Relaxed structures: WAsI

In WAsI, a fraction x of the I atoms was replaced by Br. Every composition used one cell of 12 atoms with 4 of these sites, and the atoms and the lattice relaxed.

W4As4I3Br (Pm), relaxed in rev-vdW-DF2 (VASP):
{"group": "Pm", "cell": {"a": 6.175, "b": 3.388, "c": 12.946, "beta": 91.19}, "sites": [["As", "1a", 0.3172, 0, 0.8415], ["As", "1a", 0.6774, 0, 0.083], ["As", "1b", 0.3377, 0.5, 0.6254], ["As", "1b", 0.8043, 0.5, 0.9086], ["Br", "1a", 0.1782, 0, 0.412], ["I", "1a", 0.8381, 0, 0.6838], ["I", "1b", 0.1727, 0.5, 0.1586], ["I", "1b", 0.6737, 0.5, 0.3535], ["W", "1a", 0.0659, 0, 0.9975], ["W", "1a", 0.5621, 0, 0.5193], ["W", "1b", 0.4204, 0.5, 0.981], ["W", "1b", 0.9524, 0.5, 0.5263]]}

W2As2IBr (Pm), relaxed in rev-vdW-DF2 (VASP):
{"group": "Pm", "cell": {"a": 6.232, "b": 3.342, "c": 12.747, "beta": 92.6}, "sites": [["As", "1a", 0.325, 0, 0.841], ["As", "1a", 0.7017, 0, 0.0886], ["As", "1b", 0.32, 0.5, 0.6295], ["As", "1b", 0.818, 0.5, 0.9101], ["Br", "1a", 0.8219, 0, 0.6793], ["Br", "1b", 0.1986, 0.5, 0.1487], ["I", "1a", 0.1581, 0, 0.4031], ["I", "1b", 0.6543, 0.5, 0.3545], ["W", "1a", 0.0842, 0, 0.9987], ["W", "1a", 0.5478, 0, 0.5224], ["W", "1b", 0.4383, 0.5, 0.9835], ["W", "1b", 0.9322, 0.5, 0.5313]]}

W4As4IBr3 (Pm), relaxed in rev-vdW-DF2 (VASP):
{"group": "Pm", "cell": {"a": 6.22, "b": 3.312, "c": 12.802, "beta": 94.87}, "sites": [["As", "1a", 0.3338, 0, 0.8391], ["As", "1a", 0.7338, 0, 0.0882], ["As", "1b", 0.3041, 0.5, 0.6268], ["As", "1b", 0.8346, 0.5, 0.9108], ["Br", "1a", 0.8085, 0, 0.6777], ["Br", "1b", 0.2392, 0.5, 0.1481], ["Br", "1b", 0.6248, 0.5, 0.3708], ["I", "1a", 0.1224, 0, 0.3967], ["W", "1a", 0.1098, 0, 0.998], ["W", "1a", 0.5199, 0, 0.5219], ["W", "1b", 0.4612, 0.5, 0.9816], ["W", "1b", 0.9081, 0.5, 0.5311]]}

WAsBr (Pm), relaxed in r2SCAN+D3(BJ) (VASP):
{"group": "Pm", "cell": {"a": 6.144, "b": 3.278, "c": 12.644, "beta": 92.5}, "sites": [["As", "1a", 0.3314, 0, 0.841], ["As", "1a", 0.7126, 0, 0.089], ["As", "1b", 0.3105, 0.5, 0.6255], ["As", "1b", 0.8288, 0.5, 0.9143], ["Br", "1a", 0.1445, 0, 0.4015], ["Br", "1a", 0.8108, 0, 0.6711], ["Br", "1b", 0.214, 0.5, 0.1529], ["Br", "1b", 0.6463, 0.5, 0.3659], ["W", "1a", 0.0968, 0, 0.0012], ["W", "1a", 0.5308, 0, 0.5188], ["W", "1b", 0.4486, 0.5, 0.9831], ["W", "1b", 0.9249, 0.5, 0.5264]]}

WAsBr (Pm), relaxed in rev-vdW-DF2 (VASP):
{"group": "Pm", "cell": {"a": 6.15, "b": 3.272, "c": 12.631, "beta": 93.27}, "sites": [["As", "1a", 0.3206, 0, 0.84], ["As", "1a", 0.7063, 0, 0.0936], ["As", "1b", 0.3223, 0.5, 0.6278], ["As", "1b", 0.8154, 0.5, 0.9084], ["Br", "1a", 0.1524, 0, 0.4019], ["Br", "1a", 0.824, 0, 0.6726], ["Br", "1b", 0.206, 0.5, 0.1544], ["Br", "1b", 0.6522, 0.5, 0.3624], ["W", "1a", 0.0851, 0, 0.0012], ["W", "1a", 0.5409, 0, 0.5176], ["W", "1b", 0.4394, 0.5, 0.9853], ["W", "1b", 0.9353, 0.5, 0.5253]]}
